Crystal record: Cs4Te5Se (Cm)

Cs4Te5Se was built from Cs2Te3 (Cmc21) by replacing 16.7% of the Te by Se in an ordered pattern.

Structure relaxed by PBE in the program VASP. Also run on that structure: the hybrid PBE0@PBE (GPAW). Relaxed separately: the machine-learned potential MACE-MPA-0.

Computing times, on virtual CPUs of a shared server
Method | k-points | One run
PBE (VASP) | 4×4×3 | not given
revTPSS (VASP) | 4×4×3 | not given
PBE0@PBE (GPAW) | 2×2×2 | 89 s on 4 CPUs
MACE-MPA-0 | n/a | under 1 s on 1 CPU
One run is the wall time to compute the 10-atom cell from scratch, at fixed geometry with those k-points, plus any analysis of its bands, orbitals and charges, which differs between methods.

Spin-orbit coupling is left out of the properties listed below, though the crystal holds Te.

{"space_group": "Cm (No. 8)", "abc_angstrom": [12.65, 8.546, 8.741], "angles": [90, 91.5, 90], "sites": [["Se", "2a", 0.7977, 0, 0.1589], ["Te", "2a", 0.2095, 0, 0.6979], ["Te", "4b", 0.3365, 0.2493, 0.9941], ["Te", "4b", 0.1631, 0.2538, 0.5012], ["Cs", "2a", 0.0903, 0, 0.1338], ["Cs", "2a", 0.9067, 0, 0.6217], ["Cs", "2a", 0.5909, 0, 0.8572], ["Cs", "2a", 0.4059, 0, 0.3618]]}

At 0 K, MACE-MPA-0 finds no imaginary vibration in a supercell of 80 atoms. Its PBE energy of mixing from Cs2Te3 and Cs2Se3 in the Cc structure is +21 meV/atom.

Band gap (eV): PBE gives 0.49, PBE0@PBE gives 1.65
Formation energy (eV/atom): PBE gives −0.756, MACE-MPA-0 gives −0.797
Volume per atom (Å³): PBE gives 47.23, MACE-MPA-0 gives 48.56
Bulk modulus (GPa): MACE-MPA-0 gives 10
Harmonic-mean electron mass (m_e): PBE gives 0.437

In PBE the gap is indirect; the valence edge is mainly Te p; the conduction edge is mainly Te p and Se p.